Relaxed structures: HfTaS3Se

In a sheet of HfTaS3Se, one Ta atom in 6 was replaced by Fe or Nb. All runs used one cell of 36 atoms, in which the atoms and the in-plane lattice relaxed.

A sheet of HfTaS3Se, relaxed in r2SCAN:
36
Lattice="-6.1446 10.5806 0 -6.1446 -10.5806 0 0 0 16.1629" pbc="T T F"
Se -7.141 -8.817 6.526
Se -7.141 -5.29 6.526
Se -7.141 -1.763 6.526
Se -7.141 1.763 6.526
Se -7.141 5.29 6.526
Se -7.141 8.817 6.526
S -4.138 -7.054 6.701
S -4.138 -3.527 6.701
S -10.283 0 6.701
S -4.138 0 6.701
S -4.138 3.527 6.701
S -4.138 7.054 6.701
Ta -6.13 -7.054 8.16
Hf -3.093 -5.29 8.189
Ta -6.13 -3.527 8.16
Hf -9.237 -1.763 8.189
Hf -3.093 -1.763 8.189
Ta -12.275 0 8.16
Ta -6.13 0 8.16
Hf -9.237 1.763 8.189
Hf -3.093 1.763 8.189
Ta -6.13 3.527 8.16
Hf -3.093 5.29 8.189
Ta -6.13 7.054 8.16
S -5.169 -8.817 9.631
S -8.125 -7.054 9.63
S -5.169 -5.29 9.631
S -8.125 -3.527 9.63
S -5.169 -1.763 9.631
S -8.125 0 9.63
S -1.98 0 9.63
S -5.169 1.763 9.631
S -8.125 3.527 9.63
S -5.169 5.29 9.631
S -8.125 7.054 9.63
S -5.169 8.817 9.631

A sheet of HfTaS3Se, relaxed in PBEsol:
36
Lattice="-6.0372 10.4041 0 -6.0372 -10.4041 0 0 0 16.1629" pbc="T T F"
Se -7.015 -8.67 6.506
Se -7.015 -5.202 6.506
Se -7.015 -1.734 6.506
Se -7.015 1.734 6.506
Se -7.015 5.202 6.506
Se -7.015 8.67 6.506
S -4.064 -6.936 6.68
S -4.064 -3.468 6.68
S -10.101 0 6.68
S -4.064 0 6.68
S -4.064 3.468 6.68
S -4.064 6.936 6.68
Ta -6.023 -6.936 8.164
Hf -3.038 -5.202 8.187
Ta -6.023 -3.468 8.164
Hf -9.075 -1.734 8.187
Hf -3.038 -1.734 8.187
Ta -12.061 0 8.164
Ta -6.023 0 8.164
Hf -9.075 1.734 8.187
Hf -3.038 1.734 8.187
Ta -6.023 3.468 8.164
Hf -3.038 5.202 8.187
Ta -6.023 6.936 8.164
S -5.08 -8.67 9.649
S -5.08 -5.202 9.649
S -5.08 -1.734 9.649
S -5.08 1.734 9.649
S -5.08 5.202 9.649
S -5.08 8.67 9.649
S -7.984 -6.936 9.651
S -7.984 -3.468 9.651
S -7.984 0 9.651
S -1.947 0 9.651
S -7.984 3.468 9.651
S -7.984 6.936 9.651

Fe substituting for Ta in a sheet of HfTaS3Se, 1 in 6, relaxed in r2SCAN:
36
Lattice="-6.148 10.5933 0 -6.1588 -10.5995 0 0 0 16.1629" pbc="T T F"
Se -7.184 -5.295 6.523
Se -7.193 -1.77 6.461
Se -7.185 1.705 6.478
Se -7.12 8.883 6.522
Se -7.088 5.284 6.593
Se -7.034 -8.911 6.663
S -4.17 -7.013 6.707
S -4.14 -3.498 6.744
S -10.39 -0.028 6.677
S -4.116 -0.005 6.738
S -4.159 7.082 6.703
S -4.131 3.467 6.751
Ta -6.146 -3.363 8.14
Ta -6.136 -0.127 8.139
Ta -6.145 3.227 8.137
Hf -9.148 5.305 8.138
Fe -6.104 10.435 8.136
Ta -6.141 -6.862 8.189
Hf -9.36 -1.705 8.163
Hf -3.008 -1.71 8.231
Hf -9.438 1.707 8.159
Hf -2.92 1.705 8.213
Hf -3.197 5.312 8.211
Ta -6.142 7.287 8.173
S -5.312 -8.888 9.482
S -5.254 5.271 9.52
S -8.135 -7.008 9.624
S -5.127 -5.253 9.629
S -8.141 -3.507 9.562
S -8.154 0.008 9.565
S -1.874 -0.026 9.625
S -5.132 1.692 9.64
S -8.138 3.461 9.554
S -8.117 7.065 9.629
S -5.133 -1.769 9.674
S -5.185 8.883 9.654

Fe substituting for Ta in a sheet of HfTaS3Se, 1 in 6, relaxed in PBEsol:
36
Lattice="-6.0291 10.3922 0 -6.0335 -10.3948 0 0 0 16.1629" pbc="T T F"
Se -7.049 -5.189 6.492
Se -7.053 -1.734 6.454
Se -7.056 1.674 6.458
Se -6.978 8.743 6.485
Se -6.943 5.195 6.581
Se -6.863 -8.781 6.672
S -4.079 -6.872 6.685
S -4.051 -3.43 6.713
S -10.212 -0.034 6.652
S -4.032 0.002 6.707
S -4.042 3.398 6.723
S -4.085 6.958 6.671
Ta -6.02 -3.336 8.145
Ta -6.011 -0.11 8.141
Ta -6.035 3.191 8.139
Fe -5.964 10.178 8.134
Ta -6.019 -6.723 8.183
Hf -9.169 -1.673 8.176
Hf -2.948 -1.677 8.217
Hf -9.243 1.675 8.153
Hf -2.886 1.68 8.227
Hf -8.975 5.217 8.152
Hf -3.136 5.218 8.201
Ta -6.021 7.174 8.176
S -5.237 -8.76 9.471
S -5.167 5.18 9.529
S -7.977 -6.863 9.645
S -7.979 -3.442 9.593
S -7.992 0.013 9.595
S -1.788 -0.027 9.633
S -7.987 3.394 9.584
S -5.017 -5.144 9.66
S -5.029 -1.731 9.684
S -5.028 1.66 9.659
S -7.954 6.946 9.661
S -5.081 8.734 9.697

Nb substituting for Ta in a sheet of HfTaS3Se, 1 in 6, relaxed in r2SCAN:
36
Lattice="-6.1535 10.5934 0 -6.1535 -10.5934 0 0 0 16.1629" pbc="T T F"
Se -7.146 -5.325 6.544
Se -1.028 -1.753 6.461
Se -1.028 1.753 6.461
Se -7.146 5.325 6.544
Se -7.123 -1.782 6.556
Se -7.123 1.782 6.556
S -4.151 -7.094 6.725
S -4.15 -3.559 6.708
S -10.257 0 6.697
S -4.148 0 6.671
S -4.15 3.559 6.708
S -4.151 7.094 6.725
Ta -6.142 -7.302 8.164
Hf -3.097 -5.303 8.187
Ta -6.137 -3.653 8.175
Hf -9.23 -1.736 8.19
Hf -3.112 -1.74 8.174
Nb -12.296 0 8.155
Ta -6.135 0 8.164
Hf -9.23 1.736 8.19
Hf -3.112 1.74 8.174
Ta -6.137 3.653 8.175
Hf -3.097 5.303 8.187
Ta -6.142 7.302 8.164
S -8.138 -7.089 9.604
S -5.182 -5.346 9.615
S -8.131 -3.552 9.631
S -5.211 -1.787 9.591
S -2.035 0 9.63
S -5.211 1.787 9.591
S -8.131 3.552 9.631
S -5.182 5.346 9.615
S -8.138 7.089 9.604
S -11.285 -1.749 9.696
S -8.131 0 9.661
S -11.285 1.749 9.696

Nb substituting for Ta in a sheet of HfTaS3Se, 1 in 6, relaxed in PBEsol:
36
Lattice="-6.043 10.4086 0 -6.043 -10.4086 0 0 0 16.1629" pbc="T T F"
Se -7.039 -8.684 6.459
Se -7.02 -5.232 6.518
Se -7.004 -1.749 6.531
Se -7.004 1.749 6.531
Se -7.02 5.232 6.518
Se -7.039 8.684 6.459
S -4.07 -6.962 6.695
S -4.073 -3.491 6.686
S -10.081 0 6.672
S -4.072 0 6.66
S -4.073 3.491 6.686
S -4.07 6.962 6.695
Ta -6.025 -7.116 8.168
Hf -3.044 -5.207 8.187
Ta -6.036 -3.573 8.171
Hf -9.074 -1.711 8.19
Hf -3.047 -1.714 8.176
Nb -12.062 0 8.157
Ta -6.037 0 8.165
Hf -9.074 1.711 8.19
Hf -3.047 1.714 8.176
Ta -6.036 3.573 8.171
Hf -3.044 5.207 8.187
Ta -6.025 7.116 8.168
S -7.993 -6.959 9.632
S -5.088 -5.249 9.64
S -5.111 -1.754 9.611
S -1.981 0 9.65
S -5.111 1.754 9.611
S -5.088 5.249 9.64
S -7.993 6.959 9.632
S -5.051 -8.688 9.704
S -7.989 -3.487 9.653
S -7.987 0 9.677
S -7.989 3.487 9.653
S -5.051 8.688 9.704
